Relaxed structures: PtSi

Biaxial strain was applied to PtSi in the (100) plane. Positive strain is tensile. The atoms and the rest of the lattice relaxed, so that the only stress is the imposed one.

PtSi (Pnma), relaxed in mBEEF (VASP):
{"group": "Pnma", "cell": {"a": 5.537, "b": 3.596, "c": 5.864}, "sites": [["Pt", "4c", 0.0026, 0.25, 0.8075], ["Si", "4c", 0.1785, 0.75, 0.5851]]}

PtSi (Pnma), -1.5% biaxial strain in the (100) plane, relaxed in PBEsol (our DFT code):
{"group": "Pnma", "cell": {"a": 5.671, "b": 3.553, "c": 5.824}, "sites": [["Pt", "4c", 0.0012, 0.25, 0.8082], ["Si", "4c", 0.1775, 0.75, 0.5831]]}

PtSi (Pnma), -1.5% biaxial strain in the (100) plane, relaxed in r2SCAN (our DFT code):
{"group": "Pnma", "cell": {"a": 5.704, "b": 3.558, "c": 5.854}, "sites": [["Pt", "4c", 0.0059, 0.25, 0.8067], ["Si", "4c", 0.1772, 0.75, 0.5813]]}

PtSi (Pnma), -1.5% biaxial strain in the (100) plane, relaxed in mBEEF (VASP):
{"group": "Pnma", "cell": {"a": 5.616, "b": 3.542, "c": 5.776}, "sites": [["Pt", "4c", 0.0011, 0.25, 0.8081], ["Si", "4c", 0.1782, 0.75, 0.5839]]}

PtSi (Pnma), -1.5% biaxial strain in the (100) plane, relaxed in HSE06 (our DFT code):
{"group": "Pnma", "cell": {"a": 5.676, "b": 3.545, "c": 5.839}, "sites": [["Pt", "4c", 0.0046, 0.25, 0.8074], ["Si", "4c", 0.1771, 0.75, 0.5819]]}

PtSi (Pnma), -1.5% biaxial strain in the (100) plane, relaxed in LDA (SIESTA):
{"group": "Pnma", "cell": {"a": 5.672, "b": 3.529, "c": 5.81}, "sites": [["Pt", "4c", 0.0008, 0.25, 0.8087], ["Si", "4c", 0.1772, 0.75, 0.5831]]}

PtSi (Pnma), +1.5% biaxial strain in the (100) plane, relaxed in PBEsol (our DFT code):
{"group": "Pnma", "cell": {"a": 5.508, "b": 3.661, "c": 6.002}, "sites": [["Pt", "4c", 0.0041, 0.25, 0.8078], ["Si", "4c", 0.178, 0.75, 0.5856]]}

PtSi (Pnma), +1.5% biaxial strain in the (100) plane, relaxed in r2SCAN (our DFT code):
{"group": "Pnma", "cell": {"a": 5.544, "b": 3.667, "c": 6.032}, "sites": [["Pt", "4c", 0.0081, 0.25, 0.806], ["Si", "4c", 0.1785, 0.75, 0.5838]]}

PtSi (Pnma), +1.5% biaxial strain in the (100) plane, relaxed in mBEEF (VASP):
{"group": "Pnma", "cell": {"a": 5.46, "b": 3.65, "c": 5.952}, "sites": [["Pt", "4c", 0.0041, 0.25, 0.8067], ["Si", "4c", 0.1795, 0.75, 0.5865]]}

PtSi (Pnma), +1.5% biaxial strain in the (100) plane, relaxed in HSE06 (our DFT code):
{"group": "Pnma", "cell": {"a": 5.521, "b": 3.653, "c": 6.017}, "sites": [["Pt", "4c", 0.0071, 0.25, 0.8075], ["Si", "4c", 0.1787, 0.75, 0.5849]]}

PtSi (Pnma), +1.5% biaxial strain in the (100) plane, relaxed in LDA (SIESTA):
{"group": "Pnma", "cell": {"a": 5.498, "b": 3.637, "c": 5.987}, "sites": [["Pt", "4c", 0.0033, 0.25, 0.8086], ["Si", "4c", 0.1775, 0.75, 0.5859]]}

PtSi (Pnma), +3% biaxial strain in the (100) plane, relaxed in PBEsol (our DFT code):
{"group": "Pnma", "cell": {"a": 5.443, "b": 3.716, "c": 6.091}, "sites": [["Pt", "4c", 0.0055, 0.25, 0.8072], ["Si", "4c", 0.1797, 0.75, 0.5871]]}

PtSi (Pnma), +3% biaxial strain in the (100) plane, relaxed in r2SCAN (our DFT code):
{"group": "Pnma", "cell": {"a": 5.484, "b": 3.721, "c": 6.121}, "sites": [["Pt", "4c", 0.0092, 0.25, 0.8051], ["Si", "4c", 0.1807, 0.75, 0.5852]]}

PtSi (Pnma), +3% biaxial strain in the (100) plane, relaxed in mBEEF (VASP):
{"group": "Pnma", "cell": {"a": 5.396, "b": 3.704, "c": 6.04}, "sites": [["Pt", "4c", 0.0054, 0.25, 0.8055], ["Si", "4c", 0.1816, 0.75, 0.5879]]}

PtSi (Pnma), +3% biaxial strain in the (100) plane, relaxed in HSE06 (our DFT code):
{"group": "Pnma", "cell": {"a": 5.46, "b": 3.707, "c": 6.106}, "sites": [["Pt", "4c", 0.0087, 0.25, 0.8071], ["Si", "4c", 0.1802, 0.75, 0.5864]]}

PtSi (Pnma), +3% biaxial strain in the (100) plane, relaxed in HISS (our DFT code):
{"group": "Pnma", "cell": {"a": 5.441, "b": 3.695, "c": 6.083}, "sites": [["Pt", "4c", 0.0093, 0.25, 0.8075], ["Si", "4c", 0.1791, 0.75, 0.5858]]}

PtSi (Pnma), +3% biaxial strain in the (100) plane, relaxed in LDA (SIESTA):
{"group": "Pnma", "cell": {"a": 5.431, "b": 3.691, "c": 6.076}, "sites": [["Pt", "4c", 0.0047, 0.25, 0.808], ["Si", "4c", 0.179, 0.75, 0.5875]]}

PtSi (Pnma), +3% biaxial strain in the (100) plane, other dimensions held, relaxed in PBEsol (our DFT code):
{"group": "Pnma", "cell": {"a": 5.585, "b": 3.716, "c": 6.091}, "sites": [["Pt", "4c", 0.0095, 0.25, 0.8058], ["Si", "4c", 0.1809, 0.75, 0.586]]}

PtSi (Pnma), +3% biaxial strain in the (100) plane, other dimensions held, relaxed in r2SCAN (our DFT code):
{"group": "Pnma", "cell": {"a": 5.617, "b": 3.721, "c": 6.121}, "sites": [["Pt", "4c", 0.0141, 0.25, 0.804], ["Si", "4c", 0.181, 0.75, 0.5841]]}

PtSi (Pnma), +3% biaxial strain in the (100) plane, other dimensions held, relaxed in mBEEF (VASP):
{"group": "Pnma", "cell": {"a": 5.536, "b": 3.704, "c": 6.04}, "sites": [["Pt", "4c", 0.0093, 0.25, 0.8045], ["Si", "4c", 0.1823, 0.75, 0.5866]]}

PtSi (Pnma), +3% biaxial strain in the (100) plane, other dimensions held, relaxed in HSE06 (our DFT code):
{"group": "Pnma", "cell": {"a": 5.596, "b": 3.707, "c": 6.106}, "sites": [["Pt", "4c", 0.0127, 0.25, 0.8058], ["Si", "4c", 0.1814, 0.75, 0.5855]]}

PtSi (Pnma), +3% biaxial strain in the (100) plane, other dimensions held, relaxed in LDA (SIESTA):
{"group": "Pnma", "cell": {"a": 5.578, "b": 3.691, "c": 6.076}, "sites": [["Pt", "4c", 0.0083, 0.25, 0.8066], ["Si", "4c", 0.1811, 0.75, 0.5867]]}
